Computed properties of TiCu2Pt (Fm-3m)

This crystal was modelled from TiCu2Al (Fm-3m) by replacing Al by Pt.

PBEsol: plane-wave DFT (VASP), gave the structure
PET-OMAD-S: machine-learned potential, relaxed for itself
LDA: plane-wave DFT (GPAW), relaxed for itself

Computing times, on virtual CPUs of a shared Intel Xeon server
Method | k-points | One run
PBEsol (VASP) | 12×12×12 | not given
LDA (GPAW) | 12×12×12 | 63 s on 2 CPUs
PET-OMAD-S | n/a | under 1 s on 1 CPU
One run is the wall time to compute the 4-atom cell from scratch, at fixed geometry with those k-points, plus any analysis of its bands, orbitals and charges, which differs between methods.

A machine-learned potential finds that this structure, once disturbed, distorts and gains at least 139 meV per atom. The Fermi velocity is from interpolated bands, which at times puts it 10 to 20% too low. The density of states is a broadened average over interpolated bands, and can be 20% or more from the value at the Fermi level itself.

Property | PBEsol | PET-OMAD-S | LDA
Formation energy (eV/atom) | −0.337 | −0.370 | −0.341
Volume per atom (Å³) | 13.24 | 13.19 | 12.89
Density of states at E_F (states/eV per atom) | 1.12 | n/a | 1.11
Highest phonon at Γ (cm⁻¹) | 248 | 245 | 252
Mean Fermi velocity (10⁵ m/s) | 2.9 | n/a | 2.9

It has no band gap in PBEsol.

At 0 K, PBEsol finds it unstable against strain.

data_TiCu2Pt
_symmetry_space_group_name_H-M 'Fm-3m'
_symmetry_Int_Tables_number 225
_cell_length_a 5.961
_cell_length_b 5.961
_cell_length_c 5.961
_cell_angle_alpha 90
_cell_angle_beta 90
_cell_angle_gamma 90
loop_
_atom_site_label
_atom_site_fract_x
_atom_site_fract_y
_atom_site_fract_z
Pt1 0 0 0
Ti1 0 0 0.5
Cu1 0.25 0.25 0.25